Relaxed structures: NbTi3Ge4

Shear strain was applied to NbTi3Ge4 between [100] and [001]. The strain is the decrease of the right angle between them, in hundredths of a radian. Indices refer to the conventional cell of the ordered crystal (Pmmm). Only the atoms relaxed in the strained cells.

NbTi3Ge4 (Pmmm), +1.5% shear strain between [100] and [001], relaxed in PBEsol (VASP):
{"group": "P2/m", "cell": {"a": 3.645, "b": 4.622, "c": 7.494, "beta": 90.86}, "sites": [["Ge", "2m", 0.5, 0, 0.2505], ["Ge", "2n", 0.0004, 0.5, 0.2559], ["Nb", "1e", 0.5, 0.5, 0], ["Ti", "1a", 0, 0, 0], ["Ti", "1c", 0, 0, 0.5], ["Ti", "1h", 0.5, 0.5, 0.5]]}

NbTi3Ge4 (Pmmm), +3% shear strain between [100] and [001], relaxed in PBEsol (VASP):
{"group": "P2/m", "cell": {"a": 3.645, "b": 4.622, "c": 7.494, "beta": 91.72}, "sites": [["Ge", "2m", 0.4999, 0, 0.2505], ["Ge", "2n", 0.0009, 0.5, 0.2558], ["Nb", "1e", 0.5, 0.5, 0], ["Ti", "1a", 0, 0, 0], ["Ti", "1c", 0, 0, 0.5], ["Ti", "1h", 0.5, 0.5, 0.5]]}

NbTi3Ge4 (Pmmm), +4.5% shear strain between [100] and [001], relaxed in PBEsol (VASP):
{"group": "P2/m", "cell": {"a": 3.646, "b": 4.622, "c": 7.495, "beta": 92.58}, "sites": [["Ge", "2m", 0.4999, 0, 0.2505], ["Ge", "2n", 0.0013, 0.5, 0.2559], ["Nb", "1e", 0.5, 0.5, 0], ["Ti", "1a", 0, 0, 0], ["Ti", "1c", 0, 0, 0.5], ["Ti", "1h", 0.5, 0.5, 0.5]]}
